Relaxed structures: Sc2O

In Sc2O, every Sc atom was replaced by Y, In or Lu. Each began in the structure of Sc2O, and the atoms and the lattice relaxed within its symmetry.

Sc2O (P-3m1), relaxed in r2SCAN (VASP):
{"group": "P-3m1", "cell": {"a": 3.231, "c": 5.201}, "sites": [["O", "1a", 0, 0, 0], ["Sc", "2d", "1/3", "2/3", 0.2405]]}

Sc2O (P-3m1), relaxed in PBEsol (VASP):
{"group": "P-3m1", "cell": {"a": 3.2, "c": 5.15}, "sites": [["O", "1a", 0, 0, 0], ["Sc", "2d", "1/3", "2/3", 0.237]]}

Sc2O (P-3m1), relaxed in SCAN+rVV10 (VASP):
{"group": "P-3m1", "cell": {"a": 3.22, "c": 5.174}, "sites": [["O", "1a", 0, 0, 0], ["Sc", "2d", "1/3", "2/3", 0.2406]]}

Sc2O (P-3m1), relaxed in BLYP (SIESTA):
{"group": "P-3m1", "cell": {"a": 3.259, "c": 5.283}, "sites": [["O", "1a", 0, 0, 0], ["Sc", "2d", "1/3", "2/3", 0.2434]]}

Y2O (P-3m1), relaxed in r2SCAN (VASP):
{"group": "P-3m1", "cell": {"a": 3.542, "c": 5.687}, "sites": [["O", "1a", 0, 0, 0], ["Y", "2d", "1/3", "2/3", 0.2321]]}

Y2O (P-3m1), relaxed in PBEsol (VASP):
{"group": "P-3m1", "cell": {"a": 3.494, "c": 5.64}, "sites": [["O", "1a", 0, 0, 0], ["Y", "2d", "1/3", "2/3", 0.2311]]}

Y2O (P-3m1), relaxed in SCAN+rVV10 (VASP):
{"group": "P-3m1", "cell": {"a": 3.528, "c": 5.673}, "sites": [["O", "1a", 0, 0, 0], ["Y", "2d", "1/3", "2/3", 0.232]]}

Y2O (P-3m1), relaxed in BLYP (SIESTA):
{"group": "P-3m1", "cell": {"a": 3.578, "c": 5.792}, "sites": [["O", "1a", 0, 0, 0], ["Y", "2d", "1/3", "2/3", 0.2371]]}

In2O (P-3m1), relaxed in r2SCAN (VASP):
{"group": "P-3m1", "cell": {"a": 3.202, "c": 6.913}, "sites": [["In", "2d", "1/3", "2/3", 0.2266], ["O", "1a", 0, 0, 0]]}

In2O (P-3m1), relaxed in PBEsol (VASP):
{"group": "P-3m1", "cell": {"a": 3.2, "c": 6.584}, "sites": [["In", "2d", "1/3", "2/3", 0.2365], ["O", "1a", 0, 0, 0]]}

In2O (P-3m1), relaxed in SCAN+rVV10 (VASP):
{"group": "P-3m1", "cell": {"a": 3.172, "c": 6.855}, "sites": [["In", "2d", "1/3", "2/3", 0.2284], ["O", "1a", 0, 0, 0]]}

In2O (P-3m1), relaxed in BLYP (SIESTA) (doubtful: it relaxed to a cell whose proportions differ from the given one's by over 8%):
{"group": "P-3m1", "cell": {"a": 3.529, "c": 8.805}, "sites": [["In", "2d", "1/3", "2/3", 0.175], ["O", "1a", 0, 0, 0]]}

Lu2O (P-3m1), relaxed in PBEsol (VASP):
{"group": "P-3m1", "cell": {"a": 3.373, "c": 5.475}, "sites": [["Lu", "2d", "1/3", "2/3", 0.2439], ["O", "1a", 0, 0, 0]]}

Lu2O (P-3m1), relaxed in SCAN+rVV10 (VASP):
{"group": "P-3m1", "cell": {"a": 3.361, "c": 5.491}, "sites": [["Lu", "2d", "1/3", "2/3", 0.2477], ["O", "1a", 0, 0, 0]]}

Lu2O (P-3m1), relaxed in BLYP (SIESTA):
{"group": "P-3m1", "cell": {"a": 3.434, "c": 5.665}, "sites": [["Lu", "2d", "1/3", "2/3", 0.2522], ["O", "1a", 0, 0, 0]]}

Y2O (P-3m1), held on the lattice of Sc2O, relaxed in r2SCAN (VASP):
{"group": "P-3m1", "cell": {"a": 3.231, "c": 5.202}, "sites": [["O", "1a", 0, 0, 0], ["Y", "2d", "1/3", "2/3", 0.251]]}

Y2O (P-3m1), held on the lattice of Sc2O, relaxed in PBEsol (VASP):
{"group": "P-3m1", "cell": {"a": 3.2, "c": 5.15}, "sites": [["O", "1a", 0, 0, 0], ["Y", "2d", "1/3", "2/3", 0.2505]]}

Y2O (P-3m1), held on the lattice of Sc2O, relaxed in SCAN+rVV10 (VASP):
{"group": "P-3m1", "cell": {"a": 3.22, "c": 5.173}, "sites": [["O", "1a", 0, 0, 0], ["Y", "2d", "1/3", "2/3", 0.2513]]}

Y2O (P-3m1), held on the lattice of Sc2O, relaxed in BLYP (SIESTA):
{"group": "P-3m1", "cell": {"a": 3.258, "c": 5.286}, "sites": [["O", "1a", 0, 0, 0], ["Y", "2d", "1/3", "2/3", 0.2536]]}
